Relaxed structures: LaYMn2Co2P4

In LaYMn2Co2P4, every P atom was replaced by As or Sb. Each began in the structure of LaYMn2Co2P4, and the atoms and the lattice relaxed within its symmetry.

LaYMn2Co2P4 (C222), relaxed in PBEsol (our DFT code):
{"group": "C222", "cell": {"a": 5.391, "b": 9.908, "c": 5.397}, "sites": [["Co", "4k", 0.25, 0.25, 0.7535], ["La", "2c", 0, 0.5, 0.5], ["Mn", "4k", 0.25, 0.25, 0.2466], ["P", "4g", 0, 0.3634, 0], ["P", "4h", 0, 0.1409, 0.5], ["Y", "2a", 0, 0, 0]]}

LaYMn2Co2P4 (C222), relaxed in LDA (VASP):
{"group": "C222", "cell": {"a": 5.365, "b": 9.838, "c": 5.371}, "sites": [["Co", "4k", 0.25, 0.25, 0.7536], ["La", "2c", 0, 0.5, 0.5], ["Mn", "4k", 0.25, 0.25, 0.2465], ["P", "4g", 0, 0.3637, 0], ["P", "4h", 0, 0.1407, 0.5], ["Y", "2a", 0, 0, 0]]}

LaYMn2Co2P4 (C222), relaxed in HSE06 (our DFT code):
{"group": "C222", "cell": {"a": 5.417, "b": 9.829, "c": 5.419}, "sites": [["Co", "4k", 0.25, 0.25, 0.7527], ["La", "2c", 0, 0.5, 0.5], ["Mn", "4k", 0.25, 0.25, 0.2473], ["P", "4g", 0, 0.3606, 0], ["P", "4h", 0, 0.1426, 0.5], ["Y", "2a", 0, 0, 0]]}

LaYMn2Co2As4 (C222), held on the lattice of LaYMn2Co2P4, relaxed in PBEsol (our DFT code):
{"group": "C222", "cell": {"a": 5.391, "b": 9.908, "c": 5.397}, "sites": [["As", "4g", 0, 0.3705, 0], ["As", "4h", 0, 0.1327, 0.5], ["Co", "4k", 0.25, 0.25, 0.7535], ["La", "2c", 0, 0.5, 0.5], ["Mn", "4k", 0.25, 0.25, 0.2465], ["Y", "2a", 0, 0, 0]]}

LaYMn2Co2As4 (C222), held on the lattice of LaYMn2Co2P4, relaxed in LDA (VASP):
{"group": "C222", "cell": {"a": 5.365, "b": 9.839, "c": 5.371}, "sites": [["As", "4g", 0, 0.3704, 0], ["As", "4h", 0, 0.1327, 0.5], ["Co", "4k", 0.25, 0.25, 0.7536], ["La", "2c", 0, 0.5, 0.5], ["Mn", "4k", 0.25, 0.25, 0.2464], ["Y", "2a", 0, 0, 0]]}

LaYMn2Co2As4 (C222), held on the lattice of LaYMn2Co2P4, relaxed in r2SCAN (our DFT code):
{"group": "C222", "cell": {"a": 5.384, "b": 10.393, "c": 5.388}, "sites": [["As", "4g", 0, 0.3672, 0], ["As", "4h", 0, 0.136, 0.5], ["Co", "4k", 0.25, 0.25, 0.7535], ["La", "2c", 0, 0.5, 0.5], ["Mn", "4k", 0.25, 0.25, 0.2465], ["Y", "2a", 0, 0, 0]]}
